Relaxed structures: In3BAs2Sb2

In In3BAs2Sb2, one In atom in 12 (site 1 of 3) was replaced by Fe or Ge. All runs used one cell of 32 atoms, in which the atoms and the lattice relaxed.

In3BAs2Sb2 (P1), relaxed in r2SCAN:
32
Lattice="-7.0124 -6.307 -0.0431 -5.7849 2.1057 -7.4048 8.2429 -2.1022 -7.3139" pbc="T T T"
Sb -1.515 -4.202 -13.219
In 1.24 0.003 -12.531
As -5.297 -4.201 -11.091
As 1.716 -2.099 -11.047
In -2.712 -4.203 -10.643
In 4.301 -2.102 -10.599
In -2.713 0.002 -10.644
Sb -9.092 -4.201 -8.951
Sb -2.078 -6.305 -8.905
Sb -2.078 -2.099 -8.906
In -6.276 -4.202 -8.656
In -6.277 0.003 -8.657
In 0.738 -6.306 -8.611
In 0.737 -2.101 -8.612
As -12.4 -4.201 -7.373
As -5.386 -6.305 -7.328
As 1.627 -4.203 -7.284
As -5.387 -2.099 -7.329
B -3.333 -6.306 -6.976
B -10.347 -4.203 -7.022
B -3.333 -2.101 -6.977
B 3.68 -4.205 -6.932
Sb -2.744 -4.204 -5.86
Sb -2.745 0.001 -5.861
Sb 4.269 -2.102 -5.816
In 0.012 -4.204 -5.17
In -7.002 -2.1 -5.216
In 0.011 0.001 -5.171
As -6.526 -4.202 -3.732
As 0.487 -2.101 -3.688
In -3.941 -4.205 -3.284
Sb -3.307 -2.101 -1.547

In3BAs2Sb2 (P1), relaxed in PBEsol:
32
Lattice="-6.9746 -6.2664 -0.0417 -5.7539 2.0938 -7.3626 8.1998 -2.0888 -7.2728" pbc="T T T"
Sb -1.51 -4.174 -13.154
In 1.23 0.005 -12.469
As -5.272 -4.171 -11.029
As 1.704 -2.084 -10.985
In -2.695 -4.175 -10.584
In -2.696 0.004 -10.586
In 4.28 -2.088 -10.541
Sb -9.042 -4.172 -8.89
Sb -2.066 -6.263 -8.845
Sb -2.067 -2.084 -8.846
In 0.733 -6.265 -8.557
In -6.244 -4.174 -8.602
In 0.732 -2.086 -8.559
In -6.245 0.005 -8.604
As -5.349 -6.263 -7.284
As -12.326 -4.172 -7.329
As -5.35 -2.084 -7.285
As 1.627 -4.175 -7.24
B -10.285 -4.175 -6.972
B -3.308 -6.266 -6.928
B 3.668 -4.179 -6.884
B -3.309 -2.087 -6.929
Sb -2.733 -4.177 -5.837
Sb 4.243 -2.089 -5.793
Sb -2.734 0.002 -5.838
In -6.969 -2.086 -5.194
In 0.007 0.002 -5.151
In 0.008 -4.177 -5.149
As -6.495 -4.174 -3.711
As 0.481 -2.086 -3.668
In -3.918 -4.178 -3.266
Sb -3.29 -2.087 -1.529

Fe substituting for In (site 1 of 3) in In3BAs2Sb2 (P1), 1 in 12, spin-polarized, relaxed in r2SCAN:
32
Lattice="-6.9902 -6.1654 -0.0697 -5.7902 2.0538 -7.4479 8.1908 -2.0569 -7.312" pbc="T T T"
Sb -1.533 -4.114 -13.266
In 1.205 -0.003 -12.631
As -5.319 -4.125 -11.14
As 1.68 -2.038 -11.062
In -2.745 -4.201 -10.698
In -2.77 -0.013 -10.719
In 4.253 -1.973 -10.622
Sb -9.096 -4.1 -9.007
Sb -2.101 -2.083 -8.932
Sb -1.887 -6.165 -8.844
Fe 0.768 -6.169 -8.66
In -6.287 -4.111 -8.717
In 0.711 -2.13 -8.626
As -12.392 -3.957 -7.501
As -5.376 -6.188 -7.383
As 1.58 -4.268 -7.363
As -5.401 -2.031 -7.364
B -10.358 -4.103 -7.086
B -3.326 -6.174 -7.036
B -3.354 -2.058 -7.009
B 3.612 -4.122 -6.946
Sb -2.765 -4.114 -5.877
Sb -2.749 0.015 -5.893
Sb 4.231 -2.07 -5.828
In 0.013 -4.123 -5.236
In -6.974 -2.079 -5.233
In 0.012 0.036 -5.195
As 0.446 -2.057 -3.694
As -6.642 -4.113 -3.638
In -4.046 -4.098 -3.339
Sb -3.312 -2.043 -1.553
In -0.5 -1.978 -1.244

Fe substituting for In (site 1 of 3) in In3BAs2Sb2 (P1), 1 in 12, spin-polarized, relaxed in PBEsol:
32
Lattice="-6.9544 -6.0963 -0.0659 -5.7559 2.0297 -7.3883 8.1509 -2.0323 -7.2601" pbc="T T T"
Sb -1.504 -4.069 -13.19
In 1.186 -0.004 -12.59
As -5.277 -4.098 -11.066
As 1.673 -1.991 -10.974
In -2.711 -4.215 -10.633
In 4.243 -1.891 -10.556
In -2.766 -0.027 -10.638
Sb -9.04 -4.052 -8.951
Sb -2.098 -2.095 -8.87
Sb -1.772 -6.096 -8.697
In -6.255 -4.064 -8.659
Fe 0.745 -6.097 -8.53
In 0.694 -2.102 -8.549
As -12.307 -3.875 -7.479
As -5.334 -6.109 -7.315
As 1.587 -4.254 -7.344
As -5.363 -2.017 -7.288
B -3.299 -6.1 -6.968
B -10.287 -4.05 -7.041
B 3.602 -4.071 -6.904
B -3.326 -2.045 -6.949
Sb -2.728 0.022 -5.873
Sb -2.759 -4.072 -5.828
Sb 4.19 -2.048 -5.797
In 0.013 -4.092 -5.232
In -6.924 -2.074 -5.162
In 0.016 0.065 -5.145
As 0.426 -2.044 -3.675
As -6.669 -4.07 -3.498
In -4.063 -4.036 -3.315
Sb -3.295 -1.991 -1.553
In -0.503 -1.957 -1.226

Ge substituting for In (site 1 of 3) in In3BAs2Sb2 (P1), 1 in 12, relaxed in r2SCAN:
32
Lattice="-6.9857 -6.3341 -0.0459 -5.7371 2.0826 -7.359 8.2083 -2.1112 -7.3041" pbc="T T T"
Sb -1.49 -4.256 -13.184
In 1.221 0.003 -12.501
As -5.228 -4.267 -11.03
As 1.746 -2.095 -11.018
In -2.636 -4.254 -10.592
In 4.337 -2.122 -10.574
In -2.683 -0.033 -10.599
Sb -1.97 -6.368 -8.859
Sb -9.028 -4.26 -8.925
Sb -2.067 -2.133 -8.871
Ge 0.771 -6.325 -8.577
In -6.223 -4.236 -8.605
In 0.743 -2.127 -8.591
As -12.359 -4.17 -7.389
As -5.322 -6.355 -7.308
As 1.598 -4.305 -7.299
As -5.362 -2.119 -7.271
B -10.297 -4.192 -7.011
B -3.269 -6.355 -6.935
B 3.657 -4.282 -6.935
B -3.307 -2.12 -6.934
Sb -2.753 0.008 -5.868
Sb -2.755 -4.237 -5.849
Sb 4.212 -2.138 -5.824
In -0.012 -4.257 -5.148
In -6.962 -2.12 -5.138
In 0.002 0.017 -5.147
As 0.473 -2.122 -3.705
As -6.532 -4.241 -3.601
In -3.914 -4.238 -3.267
Sb -3.301 -2.129 -1.554
In -0.498 -2.095 -1.269

Ge substituting for In (site 1 of 3) in In3BAs2Sb2 (P1), 1 in 12, relaxed in PBEsol:
32
Lattice="-6.951 -6.292 -0.0465 -5.7063 2.0653 -7.3194 8.1677 -2.0981 -7.2688" pbc="T T T"
Sb -1.482 -4.232 -13.126
In 1.212 0.001 -12.448
As -5.201 -4.246 -10.973
As 1.741 -2.078 -10.96
In -2.616 -4.237 -10.541
In 4.325 -2.112 -10.524
In -2.674 -0.04 -10.547
Sb -8.982 -4.241 -8.872
Sb -1.953 -6.333 -8.801
Sb -2.059 -2.126 -8.819
In -6.193 -4.207 -8.558
Ge 0.768 -6.281 -8.531
In 0.736 -2.111 -8.545
As -5.287 -6.313 -7.271
As 1.595 -4.272 -7.26
As -12.288 -4.148 -7.348
As -5.327 -2.106 -7.228
B -10.24 -4.169 -6.969
B -3.246 -6.315 -6.895
B 3.642 -4.25 -6.893
B -3.284 -2.108 -6.893
Sb -2.74 0.007 -5.851
Sb -2.745 -4.211 -5.829
Sb 4.184 -2.13 -5.804
In -0.015 -4.232 -5.131
In -6.928 -2.102 -5.114
In 0 0.022 -5.132
As 0.461 -2.107 -3.69
As -6.505 -4.213 -3.585
In -3.895 -4.214 -3.254
Sb -3.286 -2.12 -1.537
In -0.498 -2.079 -1.26
